Relaxed structures: GeSe2

In GeSe2, a fraction x of the Ge atoms was replaced by Si. Every composition used one cell of 18 atoms with 6 of these sites, and the atoms and the lattice relaxed.

SiSe2 (Fdd2), relaxed in LDA (GPAW):
{"group": "Fdd2", "cell": {"a": 11.889, "b": 22.75, "c": 6.907}, "sites": [["Se", "16b", 0.0489, 0.0743, 0.2095], ["Se", "16b", 0.0593, 0.128, 0.6791], ["Se", "16b", 0.0853, 0.2304, 0.0939], ["Si", "8a", 0, 0, 0.0018], ["Si", "16b", 0.1238, 0.138, 0.9886]]}
